Li4Ga4Se7Te (P3m1)

Li4Ga4Se7Te was built from In4Ga4Se7Te (P3m1; itself made from InSe by substitution) by replacing In by Li.

Structure relaxed by r2SCAN+D3(BJ) in the program VASP. Relaxed separately: rev-vdW-DF2 (VASP).

Computing times, on virtual CPUs of a shared Intel Xeon server
Method | k-points | One run
r2SCAN+D3(BJ) (VASP) | 9×9×1 | 6.8 min on 4 CPUs
rev-vdW-DF2 (VASP) | 9×9×1 | 3.5 min on 6 CPUs
One run is the wall time to compute the 16-atom cell from scratch, at fixed geometry with those k-points, plus any analysis of its bands, orbitals and charges, which differs between methods.

An atom moved by 1.8 Å as the cell relaxed, so its bonds may not be those that it was built with. A machine-learned potential finds that this structure, once disturbed, distorts and gains at least 145 meV per atom. The density of states is a broadened average over interpolated bands, and can be 20% or more from the value at the Fermi level itself.

Formation energy (eV/atom): r2SCAN+D3(BJ) gives −0.604, rev-vdW-DF2 gives −0.524
Volume per atom (Å³): r2SCAN+D3(BJ) gives 22.06, rev-vdW-DF2 gives 22.67
Density of states within 0.4 eV of E_F (states/eV per atom): r2SCAN+D3(BJ) gives 0.33, rev-vdW-DF2 gives 0.37

It has no band gap in r2SCAN+D3(BJ), and the states at the Fermi level are mainly Se p.

The crystal is trigonal (P3m1). Its primitive cell in POSCAR format:
Li4Ga4Se7Te
1.0
3.7833 0 0
-1.8916 3.2764 0
0 0 28.4759
Ga Se Li Te
4 7 4 1
Direct
0 0 0.2688
0.3333 0.6667 0.4543
0 0 0.7189
0.3333 0.6667 0.9272
0.6667 0.3333 0.4028
0.6667 0.3333 0.1087
0.3333 0.6667 0.3211
0.3333 0.6667 0.2148
0.6667 0.3333 0.9679
0.6667 0.3333 0.5157
0.3333 0.6667 0.8474
0 0 0.1507
0.3333 0.6667 0.0715
0 0 0.8133
0.3333 0.6667 0.5603
0.3333 0.6667 0.6566